Relaxed structures: InGa2AlSb4

In InGa2AlSb4, every Ga atom was replaced by B, Sc or Ti. Each began in the structure of InGa2AlSb4, and the atoms and the lattice relaxed within its symmetry.

InGa2AlSb4 (R3m), relaxed in GAM (VASP):
{"group": "R3m", "cell": {"a": 4.538, "c": 44.502}, "sites": [["Al", "3a", 0, 0, 0.748], ["Ga", "3a", 0, 0, 0.0001], ["Ga", "3a", 0, 0, 0.252], ["In", "3a", 0, 0, 0.4996], ["Sb", "3a", 0, 0, 0.1906], ["Sb", "3a", 0, 0, 0.434], ["Sb", "3a", 0, 0, 0.6869], ["Sb", "3a", 0, 0, 0.9387]]}

InGa2AlSb4 (R3m), relaxed in r2SCAN+rVV10 (our DFT code):
{"group": "R3m", "cell": {"a": 4.399, "c": 43.18}, "sites": [["Al", "3a", 0, 0, 0.748], ["Ga", "3a", 0, 0, 0.2523], ["Ga", "3a", 0, 0, 0.9997], ["In", "3a", 0, 0, 0.4997], ["Sb", "3a", 0, 0, 0.1912], ["Sb", "3a", 0, 0, 0.4344], ["Sb", "3a", 0, 0, 0.6862], ["Sb", "3a", 0, 0, 0.9385]]}

InGa2AlSb4 (R3m), relaxed in LDA (CP2K):
{"group": "R3m", "cell": {"a": 4.363, "c": 42.797}, "sites": [["Al", "3a", 0, 0, 0.252], ["Ga", "3a", 0, 0, 0.0002], ["Ga", "3a", 0, 0, 0.7477], ["In", "3a", 0, 0, 0.5003], ["Sb", "3a", 0, 0, 0.0615], ["Sb", "3a", 0, 0, 0.3138], ["Sb", "3a", 0, 0, 0.5656], ["Sb", "3a", 0, 0, 0.8089]]}

InB2AlSb4 (R3m), unstable to distortion according to a learned potential, relaxed in PBEsol (our DFT code):
{"group": "R3m", "cell": {"a": 4.037, "c": 41.314}, "sites": [["Al", "3a", 0, 0, 0.7422], ["B", "3a", 0, 0, 0.2569], ["B", "3a", 0, 0, 0.9946], ["In", "3a", 0, 0, 0.502], ["Sb", "3a", 0, 0, 0.202], ["Sb", "3a", 0, 0, 0.4351], ["Sb", "3a", 0, 0, 0.6775], ["Sb", "3a", 0, 0, 0.9397]]}

InB2AlSb4 (R3m), unstable to distortion according to a learned potential, relaxed in GAM (VASP):
{"group": "R3m", "cell": {"a": 4.134, "c": 41.775}, "sites": [["Al", "3a", 0, 0, 0.7424], ["B", "3a", 0, 0, 0.2567], ["B", "3a", 0, 0, 0.9944], ["In", "3a", 0, 0, 0.5028], ["Sb", "3a", 0, 0, 0.2021], ["Sb", "3a", 0, 0, 0.4344], ["Sb", "3a", 0, 0, 0.6774], ["Sb", "3a", 0, 0, 0.9398]]}

InSc2AlSb4 (R3m), unstable to distortion according to a learned potential, relaxed in PBEsol (our DFT code):
{"group": "R3m", "cell": {"a": 4.497, "c": 45.495}, "sites": [["Al", "3a", 0, 0, 0.2496], ["In", "3a", 0, 0, 0.5031], ["Sb", "3a", 0, 0, 0.061], ["Sb", "3a", 0, 0, 0.3083], ["Sb", "3a", 0, 0, 0.5651], ["Sb", "3a", 0, 0, 0.8133], ["Sc", "3a", 0, 0, 0.7508], ["Sc", "3a", 0, 0, 0.9988]]}

InSc2AlSb4 (R3m), unstable to distortion according to a learned potential, relaxed in GAM (VASP):
{"group": "R3m", "cell": {"a": 4.645, "c": 46.299}, "sites": [["Al", "3a", 0, 0, 0.7497], ["In", "3a", 0, 0, 0.4974], ["Sb", "3a", 0, 0, 0.1873], ["Sb", "3a", 0, 0, 0.4344], ["Sb", "3a", 0, 0, 0.6907], ["Sb", "3a", 0, 0, 0.9389], ["Sc", "3a", 0, 0, 0.0016], ["Sc", "3a", 0, 0, 0.2501]]}

InTi2AlSb4 (R3m), spin-polarized, unstable to distortion according to a learned potential, relaxed in PBEsol (our DFT code):
{"group": "R3m", "cell": {"a": 4.576, "c": 36.414}, "sites": [["Al", "3a", 0, 0, 0.7405], ["In", "3a", 0, 0, 0.5075], ["Sb", "3a", 0, 0, 0.2052], ["Sb", "3a", 0, 0, 0.4291], ["Sb", "3a", 0, 0, 0.665], ["Sb", "3a", 0, 0, 0.9216], ["Ti", "3a", 0, 0, 0.2888], ["Ti", "3a", 0, 0, 0.9922]]}

InTi2AlSb4 (R3m), spin-polarized, unstable to distortion according to a learned potential, relaxed in GAM (VASP):
{"group": "R3m", "cell": {"a": 4.66, "c": 37.953}, "sites": [["Al", "3a", 0, 0, 0.2601], ["In", "3a", 0, 0, 0.4931], ["Sb", "3a", 0, 0, 0.0774], ["Sb", "3a", 0, 0, 0.3349], ["Sb", "3a", 0, 0, 0.5712], ["Sb", "3a", 0, 0, 0.795], ["Ti", "3a", 0, 0, 0.0093], ["Ti", "3a", 0, 0, 0.7091]]}

InTi2AlSb4 (R3m), spin-polarized, unstable to distortion according to a learned potential, relaxed in r2SCAN+rVV10 (our DFT code):
{"group": "R3m", "cell": {"a": 4.559, "c": 37.77}, "sites": [["Al", "3a", 0, 0, 0.7432], ["In", "3a", 0, 0, 0.5064], ["Sb", "3a", 0, 0, 0.2017], ["Sb", "3a", 0, 0, 0.4309], ["Sb", "3a", 0, 0, 0.6707], ["Sb", "3a", 0, 0, 0.9211], ["Ti", "3a", 0, 0, 0.287], ["Ti", "3a", 0, 0, 0.989]]}

InSc2AlSb4 (R3m), held on the lattice of InGa2AlSb4, relaxed in r2SCAN (our DFT code):
{"group": "R3m", "cell": {"a": 4.42, "c": 43.345}, "sites": [["Al", "3a", 0, 0, 0.2489], ["In", "3a", 0, 0, 0.5027], ["Sb", "3a", 0, 0, 0.0616], ["Sb", "3a", 0, 0, 0.3087], ["Sb", "3a", 0, 0, 0.5657], ["Sb", "3a", 0, 0, 0.8136], ["Sc", "3a", 0, 0, 0.7502], ["Sc", "3a", 0, 0, 0.9986]]}

InSc2AlSb4 (R3m), held on the lattice of InGa2AlSb4, relaxed in PBEsol (our DFT code):
{"group": "R3m", "cell": {"a": 4.403, "c": 43.148}, "sites": [["Al", "3a", 0, 0, 0.751], ["In", "3a", 0, 0, 0.4974], ["Sb", "3a", 0, 0, 0.1868], ["Sb", "3a", 0, 0, 0.4342], ["Sb", "3a", 0, 0, 0.691], ["Sb", "3a", 0, 0, 0.9382], ["Sc", "3a", 0, 0, 0.0012], ["Sc", "3a", 0, 0, 0.2501]]}

InSc2AlSb4 (R3m), held on the lattice of InGa2AlSb4, relaxed in GAM (VASP):
{"group": "R3m", "cell": {"a": 4.539, "c": 44.481}, "sites": [["Al", "3a", 0, 0, 0.2499], ["In", "3a", 0, 0, 0.5025], ["Sb", "3a", 0, 0, 0.0615], ["Sb", "3a", 0, 0, 0.3094], ["Sb", "3a", 0, 0, 0.5659], ["Sb", "3a", 0, 0, 0.8128], ["Sc", "3a", 0, 0, 0.7496], ["Sc", "3a", 0, 0, 0.9984]]}
